Relaxed structures: La4BiAs2Te

In La4BiAs2Te, a fraction x of the As atoms was replaced by P. Every composition used one cell of 16 atoms with 4 of these sites, and the atoms and the lattice relaxed.

La4BiAs2Te (P2/m), relaxed in HSE12s:
{"group": "P2/m", "cell": {"a": 7.75, "b": 4.478, "c": 7.86, "beta": 109.17}, "sites": [["As", "1f", 0, 0.5, 0.5], ["As", "1g", 0.5, 0, 0.5], ["Bi", "1a", 0, 0, 0], ["La", "2m", 0.2408, 0, 0.7272], ["La", "2n", 0.2557, 0.5, 0.2706], ["Te", "1e", 0.5, 0.5, 0]]}

La8Bi2As3PTe2 (C2/m), relaxed in PBEsol:
{"group": "C2/m", "cell": {"a": 15.262, "b": 8.816, "c": 8.926, "beta": 124.78}, "sites": [["As", "2d", 0, 0.5, 0.5], ["As", "4f", 0.25, 0.25, 0.5], ["Bi", "4e", 0.25, 0.25, 0], ["La", "4i", 0.2406, 0, 0.7269], ["La", "4i", 0.2429, 0.5, 0.729], ["La", "8j", 0.007, 0.2474, 0.2746], ["P", "2c", 0, 0, 0.5], ["Te", "2a", 0, 0, 0], ["Te", "2b", 0, 0.5, 0]]}

La8Bi2As3PTe2 (C2/m), relaxed in HSE12s:
{"group": "C2/m", "cell": {"a": 15.452, "b": 8.923, "c": 9.031, "beta": 124.82}, "sites": [["As", "2d", 0, 0.5, 0.5], ["As", "4f", 0.25, 0.25, 0.5], ["Bi", "4e", 0.25, 0.25, 0], ["La", "4i", 0.2403, 0, 0.7273], ["La", "4i", 0.2426, 0.5, 0.7293], ["La", "8j", 0.0067, 0.2474, 0.2749], ["P", "2c", 0, 0, 0.5], ["Te", "2a", 0, 0, 0], ["Te", "2b", 0, 0.5, 0]]}

La8Bi2As3PTe2 (C2/m), relaxed in HSE06:
{"group": "C2/m", "cell": {"a": 15.434, "b": 8.913, "c": 9.021, "beta": 124.82}, "sites": [["As", "2d", 0, 0.5, 0.5], ["As", "4f", 0.25, 0.25, 0.5], ["Bi", "4e", 0.25, 0.25, 0], ["La", "4i", 0.2403, 0, 0.7274], ["La", "4i", 0.2426, 0.5, 0.7294], ["La", "8j", 0.0066, 0.2474, 0.2748], ["P", "2c", 0, 0, 0.5], ["Te", "2a", 0, 0, 0], ["Te", "2b", 0, 0.5, 0]]}

La4BiAsPTe (P2/m), relaxed in r2SCAN:
{"group": "P2/m", "cell": {"a": 7.729, "b": 4.459, "c": 7.856, "beta": 109.07}, "sites": [["As", "1g", 0.5, 0, 0.5], ["Bi", "1a", 0, 0, 0], ["La", "2m", 0.2363, 0, 0.7229], ["La", "2n", 0.2535, 0.5, 0.2729], ["P", "1f", 0, 0.5, 0.5], ["Te", "1e", 0.5, 0.5, 0]]}

La4BiAsPTe (P2/m), relaxed in PBEsol:
{"group": "P2/m", "cell": {"a": 7.608, "b": 4.391, "c": 7.747, "beta": 109.04}, "sites": [["As", "1g", 0.5, 0, 0.5], ["Bi", "1a", 0, 0, 0], ["La", "2m", 0.2371, 0, 0.7233], ["La", "2n", 0.2543, 0.5, 0.2731], ["P", "1f", 0, 0.5, 0.5], ["Te", "1e", 0.5, 0.5, 0]]}

La4BiAsPTe (P2/m), relaxed in HSE12s:
{"group": "P2/m", "cell": {"a": 7.702, "b": 4.444, "c": 7.833, "beta": 109.06}, "sites": [["As", "1g", 0.5, 0, 0.5], ["Bi", "1a", 0, 0, 0], ["La", "2m", 0.2362, 0, 0.723], ["La", "2n", 0.2534, 0.5, 0.2727], ["P", "1f", 0, 0.5, 0.5], ["Te", "1e", 0.5, 0.5, 0]]}

La4BiAsPTe (P2/m), relaxed in HSE06:
{"group": "P2/m", "cell": {"a": 7.694, "b": 4.439, "c": 7.825, "beta": 109.06}, "sites": [["As", "1g", 0.5, 0, 0.5], ["Bi", "1a", 0, 0, 0], ["La", "2m", 0.2362, 0, 0.7231], ["La", "2n", 0.2533, 0.5, 0.2727], ["P", "1f", 0, 0.5, 0.5], ["Te", "1e", 0.5, 0.5, 0]]}

La8Bi2AsP3Te2 (C2/m), relaxed in PBEsol:
{"group": "C2/m", "cell": {"a": 15.151, "b": 8.751, "c": 8.892, "beta": 124.65}, "sites": [["As", "2d", 0, 0.5, 0.5], ["Bi", "2a", 0, 0, 0], ["Bi", "2b", 0, 0.5, 0], ["La", "4i", 0.2408, 0, 0.7214], ["La", "4i", 0.2431, 0.5, 0.7233], ["La", "8j", 0.0092, 0.2477, 0.2751], ["P", "2c", 0, 0, 0.5], ["P", "4f", 0.25, 0.25, 0.5], ["Te", "4e", 0.25, 0.25, 0]]}

La8Bi2AsP3Te2 (C2/m), relaxed in HSE12s:
{"group": "C2/m", "cell": {"a": 15.34, "b": 8.857, "c": 8.994, "beta": 124.7}, "sites": [["As", "2d", 0, 0.5, 0.5], ["Bi", "2a", 0, 0, 0], ["Bi", "2b", 0, 0.5, 0], ["La", "4i", 0.2412, 0, 0.7212], ["La", "4i", 0.2434, 0.5, 0.723], ["La", "8j", 0.0095, 0.2478, 0.2747], ["P", "2c", 0, 0, 0.5], ["P", "4f", 0.25, 0.25, 0.5], ["Te", "4e", 0.25, 0.25, 0]]}

La8Bi2AsP3Te2 (C2/m), relaxed in HSE06:
{"group": "C2/m", "cell": {"a": 15.324, "b": 8.848, "c": 8.984, "beta": 124.7}, "sites": [["As", "2d", 0, 0.5, 0.5], ["Bi", "2a", 0, 0, 0], ["Bi", "2b", 0, 0.5, 0], ["La", "4i", 0.2412, 0, 0.7213], ["La", "4i", 0.2434, 0.5, 0.7231], ["La", "8j", 0.0095, 0.2478, 0.2746], ["P", "2c", 0, 0, 0.5], ["P", "4f", 0.25, 0.25, 0.5], ["Te", "4e", 0.25, 0.25, 0]]}

La4BiP2Te (P2/m), relaxed in r2SCAN:
{"group": "P2/m", "cell": {"a": 7.669, "b": 4.43, "c": 7.833, "beta": 109.01}, "sites": [["Bi", "1a", 0, 0, 0], ["La", "2m", 0.2389, 0, 0.7212], ["La", "2n", 0.2579, 0.5, 0.2766], ["P", "1f", 0, 0.5, 0.5], ["P", "1g", 0.5, 0, 0.5], ["Te", "1e", 0.5, 0.5, 0]]}

La4BiP2Te (P2/m), relaxed in PBEsol:
{"group": "P2/m", "cell": {"a": 7.544, "b": 4.359, "c": 7.727, "beta": 108.97}, "sites": [["Bi", "1a", 0, 0, 0], ["La", "2m", 0.24, 0, 0.7214], ["La", "2n", 0.259, 0.5, 0.2772], ["P", "1f", 0, 0.5, 0.5], ["P", "1g", 0.5, 0, 0.5], ["Te", "1e", 0.5, 0.5, 0]]}

La4BiP2Te (P2/m), relaxed in HSE12s:
{"group": "P2/m", "cell": {"a": 7.638, "b": 4.412, "c": 7.809, "beta": 108.99}, "sites": [["Bi", "1a", 0, 0, 0], ["La", "2m", 0.2389, 0, 0.7212], ["La", "2n", 0.2579, 0.5, 0.2766], ["P", "1f", 0, 0.5, 0.5], ["P", "1g", 0.5, 0, 0.5], ["Te", "1e", 0.5, 0.5, 0]]}

La4BiP2Te (P2/m), relaxed in HSE06:
{"group": "P2/m", "cell": {"a": 7.63, "b": 4.408, "c": 7.801, "beta": 108.99}, "sites": [["Bi", "1a", 0, 0, 0], ["La", "2m", 0.239, 0, 0.7213], ["La", "2n", 0.2579, 0.5, 0.2765], ["P", "1f", 0, 0.5, 0.5], ["P", "1g", 0.5, 0, 0.5], ["Te", "1e", 0.5, 0.5, 0]]}
